Relaxed structures: Mg2RhAl3

The amount of Ir in Mg2RhAl3 was varied, by putting it in place of one Rh atom in cells of 48 and 24 atoms. In each cell the atoms and the lattice relaxed.

Mg2RhAl3 (R-3m), relaxed in BEEF-vdW (VASP):
{"group": "R-3m", "cell": {"a": 5.31, "c": 12.543}, "sites": [["Al", "9d", 0, 0.5, 0.5], ["Mg", "6c", 0, 0, 0.3723], ["Rh", "3a", 0, 0, 0]]}

Mg2RhAl3 (R-3m), relaxed in HISS (our DFT code):
{"group": "R-3m", "cell": {"a": 5.279, "c": 12.378}, "sites": [["Al", "9d", 0, 0.5, 0.5], ["Mg", "6c", 0, 0, 0.372], ["Rh", "3a", 0, 0, 0]]}

Ir substituting for Rh in Mg2RhAl3 (R-3m), 12.5% Ir, relaxed in r2SCAN (our DFT code):
{"group": "R-3m", "cell": {"a": 10.545, "c": 24.883}, "sites": [["Al", "18h", 0.0833, 0.1666, 0.4166], ["Al", "18h", 0.0835, 0.167, 0.9166], ["Al", "36i", 0.0002, 0.2499, 0.2499], ["Ir", "3a", 0, 0, 0], ["Mg", "6c", 0, 0, 0.186], ["Mg", "6c", 0, 0, 0.314], ["Mg", "18h", 0.0003, 0.5001, 0.186], ["Mg", "18h", 0.001, 0.5005, 0.6859], ["Rh", "3b", 0, 0, 0.5], ["Rh", "9d", 0, 0.5, 0.5], ["Rh", "9e", 0, 0.5, 0]]}

Ir substituting for Rh in Mg2RhAl3 (R-3m), 12.5% Ir, relaxed in PBEsol (our DFT code):
{"group": "R-3m", "cell": {"a": 10.555, "c": 24.789}, "sites": [["Al", "18h", 0.0833, 0.1666, 0.4166], ["Al", "18h", 0.0835, 0.167, 0.9165], ["Al", "36i", 0.0002, 0.2498, 0.2499], ["Ir", "3a", 0, 0, 0], ["Mg", "6c", 0, 0, 0.186], ["Mg", "6c", 0, 0, 0.3141], ["Mg", "18h", 0.0003, 0.5002, 0.186], ["Mg", "18h", 0.0009, 0.5005, 0.6859], ["Rh", "3b", 0, 0, 0.5], ["Rh", "9d", 0, 0.5, 0.5], ["Rh", "9e", 0, 0.5, 0]]}

Ir substituting for Rh in Mg2RhAl3 (R-3m), 12.5% Ir, relaxed in BEEF-vdW (VASP):
{"group": "R-3m", "cell": {"a": 10.617, "c": 25.086}, "sites": [["Al", "18h", 0.0833, 0.1666, 0.4166], ["Al", "18h", 0.0835, 0.167, 0.9166], ["Al", "36i", 0.0002, 0.2498, 0.2499], ["Ir", "3a", 0, 0, 0], ["Mg", "6c", 0, 0, 0.1861], ["Mg", "6c", 0, 0, 0.3139], ["Mg", "18h", 0.0002, 0.5001, 0.1862], ["Mg", "18h", 0.0009, 0.5005, 0.6861], ["Rh", "3b", 0, 0, 0.5], ["Rh", "9d", 0, 0.5, 0.5], ["Rh", "9e", 0, 0.5, 0]]}

Ir substituting for Rh in Mg2RhAl3 (R-3m), 12.5% Ir, relaxed in HSE06 (our DFT code):
{"group": "R-3m", "cell": {"a": 10.577, "c": 24.8}, "sites": [["Al", "18h", 0.0833, 0.1665, 0.4166], ["Al", "18h", 0.0835, 0.1671, 0.9165], ["Al", "36i", 0.0003, 0.2498, 0.2499], ["Ir", "3a", 0, 0, 0], ["Mg", "6c", 0, 0, 0.1859], ["Mg", "6c", 0, 0, 0.3141], ["Mg", "18h", 0.0003, 0.5002, 0.186], ["Mg", "18h", 0.0011, 0.5006, 0.6859], ["Rh", "3b", 0, 0, 0.5], ["Rh", "9d", 0, 0.5, 0.5], ["Rh", "9e", 0, 0.5, 0]]}

Ir substituting for Rh in Mg2RhAl3 (R-3m), 12.5% Ir, relaxed in HISS (our DFT code):
{"group": "R-3m", "cell": {"a": 10.553, "c": 24.762}, "sites": [["Al", "18h", 0.0833, 0.1665, 0.4166], ["Al", "18h", 0.0835, 0.1671, 0.9166], ["Al", "36i", 0.0003, 0.2497, 0.2499], ["Ir", "3a", 0, 0, 0], ["Mg", "6c", 0, 0, 0.1859], ["Mg", "6c", 0, 0, 0.3141], ["Mg", "18h", 0.0004, 0.5002, 0.186], ["Mg", "18h", 0.0012, 0.5006, 0.6859], ["Rh", "3b", 0, 0, 0.5], ["Rh", "9d", 0, 0.5, 0.5], ["Rh", "9e", 0, 0.5, 0]]}

Ir substituting for Rh in Mg2RhAl3 (R-3m), 25% Ir, relaxed in r2SCAN (our DFT code):
{"group": "R-3m", "cell": {"a": 10.538, "c": 12.453}, "sites": [["Al", "18g", 0, 0.2495, 0.5], ["Al", "18h", 0.0834, 0.1669, 0.167], ["Ir", "3a", 0, 0, 0], ["Mg", "6c", 0, 0, 0.3714], ["Mg", "18h", 0.0012, 0.5006, 0.6285], ["Rh", "9e", 0, 0.5, 0]]}

Ir substituting for Rh in Mg2RhAl3 (R-3m), 25% Ir, relaxed in PBEsol (our DFT code):
{"group": "R-3m", "cell": {"a": 10.548, "c": 12.409}, "sites": [["Al", "18g", 0, 0.2495, 0.5], ["Al", "18h", 0.0835, 0.1669, 0.1671], ["Ir", "3a", 0, 0, 0], ["Mg", "6c", 0, 0, 0.3714], ["Mg", "18h", 0.0012, 0.5006, 0.6285], ["Rh", "9e", 0, 0.5, 0]]}

Ir substituting for Rh in Mg2RhAl3 (R-3m), 25% Ir, relaxed in BEEF-vdW (VASP):
{"group": "R-3m", "cell": {"a": 10.608, "c": 12.555}, "sites": [["Al", "18g", 0, 0.2495, 0.5], ["Al", "18h", 0.0834, 0.1669, 0.1669], ["Ir", "3a", 0, 0, 0], ["Mg", "6c", 0, 0, 0.3717], ["Mg", "18h", 0.0012, 0.5006, 0.6281], ["Rh", "9e", 0, 0.5, 0]]}

Ir substituting for Rh in Mg2RhAl3 (R-3m), 25% Ir, relaxed in HSE06 (our DFT code):
{"group": "R-3m", "cell": {"a": 10.572, "c": 12.41}, "sites": [["Al", "18g", 0, 0.2492, 0.5], ["Al", "18h", 0.0835, 0.1669, 0.1671], ["Ir", "3a", 0, 0, 0], ["Mg", "6c", 0, 0, 0.3712], ["Mg", "18h", 0.0014, 0.5007, 0.6286], ["Rh", "9e", 0, 0.5, 0]]}

Ir substituting for Rh in Mg2RhAl3 (R-3m), 25% Ir, relaxed in HISS (our DFT code):
{"group": "R-3m", "cell": {"a": 10.548, "c": 12.389}, "sites": [["Al", "18g", 0, 0.2491, 0.5], ["Al", "18h", 0.0834, 0.1669, 0.1671], ["Ir", "3a", 0, 0, 0], ["Mg", "6c", 0, 0, 0.3712], ["Mg", "18h", 0.0015, 0.5008, 0.6286], ["Rh", "9e", 0, 0.5, 0]]}
